Relaxed structures: Y3Sc2In3N8

One point defect at a time was put into Y3Sc2In3N8: Y vacancy (site 1 of 2); In vacancy (site 1 of 2). The perfect cell has 32 atoms. Its lattice was held, and the atoms relaxed.

Y3Sc2In3N8 (C2/m), relaxed in r2SCAN:
{"group": "C2/m", "cell": {"a": 21.98, "b": 3.355, "c": 5.692, "beta": 95.83}, "sites": [["In", "2c", 0, 0, 0.5], ["In", "4i", 0.1275, 0.5, 0.3699], ["N", "4i", 0.0631, 0.5, 0.6816], ["N", "4i", 0.0645, 0, 0.1892], ["N", "4i", 0.1924, 0.5, 0.0591], ["N", "4i", 0.193, 0, 0.5596], ["Sc", "4i", 0.2489, 0, 0.2531], ["Y", "2b", 0, 0.5, 0], ["Y", "4i", 0.1279, 0, 0.8666]]}

Y3Sc2In3N8 (C2/m), relaxed in PBEsol:
{"group": "C2/m", "cell": {"a": 21.885, "b": 3.341, "c": 5.647, "beta": 95.99}, "sites": [["In", "2c", 0, 0, 0.5], ["In", "4i", 0.128, 0.5, 0.3689], ["N", "4i", 0.0633, 0.5, 0.6829], ["N", "4i", 0.0645, 0, 0.1874], ["N", "4i", 0.1926, 0.5, 0.0569], ["N", "4i", 0.1936, 0, 0.561], ["Sc", "4i", 0.2493, 0, 0.2526], ["Y", "2b", 0, 0.5, 0], ["Y", "4i", 0.1279, 0, 0.8658]]}

A neutral Y vacancy (site 1 of 2) in Y3Sc2In3N8 (C2/m), 32-atom cell, spin-polarized, relaxed in r2SCAN:
31
Lattice="-0.5458 -3.3546 5.6658 0.5458 -3.3546 -5.6658 10.99 1.6773 -0.0636" pbc="T T T"
Y 8.664 -1.668 -4.972
N 1.875 -3.356 -4.619
Sc 5.919 -3.354 -4.266
In 3.176 -1.701 -3.557
N 7.087 -1.678 -3.187
In 0.332 -3.354 -2.821
N 4.549 -3.354 -2.571
In 8.376 -3.342 -2.145
In 8.342 -0.01 -2.149
N 1.511 -5.093 -1.9
N 1.506 -1.611 -1.905
Sc 5.575 -4.984 -1.455
Sc 5.564 -1.732 -1.458
N 9.696 -1.679 -1.124
Y 2.911 -0.002 -0.746
N 6.765 -3.357 -0.375
N 6.816 0.004 -0.376
Y 0.07 -5.01 0.002
Y 0.059 -1.698 -0.002
N 4.274 -5.12 0.37
N 4.278 -1.59 0.369
Y 8.095 -1.687 0.682
N 1.263 -3.354 1.212
Sc 5.205 -3.358 1.309
N 9.425 -3.356 1.735
N 9.429 0.002 1.734
In 2.633 -1.654 2.11
N 6.543 -1.676 2.482
In 10.607 -1.677 2.76
N 3.924 -3.355 3.146
N 9.136 -1.674 4.54

A neutral Y vacancy (site 1 of 2) in Y3Sc2In3N8 (C2/m), 32-atom cell, spin-polarized, relaxed in PBEsol (doubtful):
31
Lattice="-0.55 -3.3408 5.6197 0.55 -3.3408 -5.6197 10.9422 1.6704 -0.0757" pbc="T T T"
Y 8.647 -1.663 -4.938
N 1.872 -3.342 -4.592
Sc 5.896 -3.339 -4.235
In 3.153 -1.685 -3.536
N 7.041 -1.665 -3.175
In 0.362 -3.341 -2.785
N 4.539 -3.341 -2.543
In 8.346 -3.333 -2.136
In 8.316 -0.008 -2.138
N 1.501 -5.075 -1.869
N 1.5 -1.605 -1.873
Sc 5.539 -4.962 -1.444
Sc 5.533 -1.723 -1.447
N 9.639 -1.672 -1.117
N 6.724 -3.342 -0.367
N 6.774 0.002 -0.367
Y 0.082 -4.983 -0.016
Y 0.071 -1.696 -0.019
N 4.265 -5.101 0.357
N 4.266 -1.581 0.357
Y 8.071 -1.68 0.677
N 1.258 -3.34 1.156
Sc 5.194 -3.343 1.303
N 9.371 -3.346 1.7
N 9.372 0.004 1.697
In 2.603 -1.655 2.084
N 6.49 -1.676 2.446
In 10.605 -1.668 2.723
N 3.923 -3.342 3.13
N 9.075 -1.668 4.498
Y 2.333 -3.341 4.868

A neutral In vacancy (site 1 of 2) in Y3Sc2In3N8 (C2/m), 32-atom cell, spin-polarized, relaxed in r2SCAN:
31
Lattice="-0.5458 -3.3546 5.6658 0.5458 -3.3546 -5.6658 10.99 1.6773 -0.0636" pbc="T T T"
Y 8.642 -1.669 -4.93
N 1.797 -3.443 -4.667
Sc 5.814 -3.326 -4.246
N 7.049 -1.674 -3.199
In 0.325 -3.342 -2.842
N 4.586 -3.428 -2.458
In 8.395 -3.354 -2.138
In 8.38 -0.002 -2.146
N 1.575 -5.031 -1.83
N 1.47 -1.678 -1.733
Sc 5.608 -1.676 -1.507
N 9.658 -1.694 -1.131
Y 2.886 -3.344 -0.815
N 6.813 -3.351 -0.363
N 6.815 -0.002 -0.358
Y 10.903 0 -0.082
Y 0.058 -5.032 0.047
N 4.29 -5.032 0.244
N 4.183 -1.677 0.316
Y 8.078 -1.684 0.71
N 1.253 -3.265 1
Sc 5.259 -3.384 1.421
N 9.438 -3.354 1.757
N 9.403 -0.001 1.774
In 2.617 -1.678 2.059
N 6.539 -1.68 2.464
In -0.233 -3.366 2.825
N 4.037 -3.282 3.207
Sc 5.148 -1.679 4.198
N 9.115 -1.661 4.543
Y 2.338 -3.365 4.854

A neutral In vacancy (site 1 of 2) in Y3Sc2In3N8 (C2/m), 32-atom cell, spin-polarized, relaxed in PBEsol (doubtful):
31
Lattice="-0.55 -3.3408 5.6197 0.55 -3.3408 -5.6197 10.9422 1.6704 -0.0757" pbc="T T T"
Y 8.618 -1.663 -4.899
N 1.794 -3.424 -4.642
Sc 5.795 -3.304 -4.219
N 7.007 -1.668 -3.189
In 0.35 -3.322 -2.829
N 4.578 -3.406 -2.432
In 8.354 -3.341 -2.127
In 8.337 -0.001 -2.134
N 1.573 -5.01 -1.809
N 1.479 -1.67 -1.714
Sc 5.573 -1.672 -1.493
N 9.61 -1.693 -1.133
Y 2.867 -3.334 -0.798
N 6.772 -3.335 -0.352
N 6.78 -0.006 -0.35
Y 10.869 0.001 -0.099
Y 0.07 -5.011 0.053
N 4.277 -5.01 0.229
N 4.176 -1.67 0.299
Y 8.05 -1.677 0.698
N 1.244 -3.258 0.976
Sc 5.238 -3.378 1.399
N 9.386 -3.341 1.721
N 9.352 -0.001 1.736
In 2.604 -1.672 2.032
N 6.492 -1.674 2.424
In -0.21 -3.358 2.791
N 4.025 -3.275 3.187
Sc 5.1 -1.672 4.169
N 9.059 -1.647 4.494
Y 2.316 -3.348 4.824
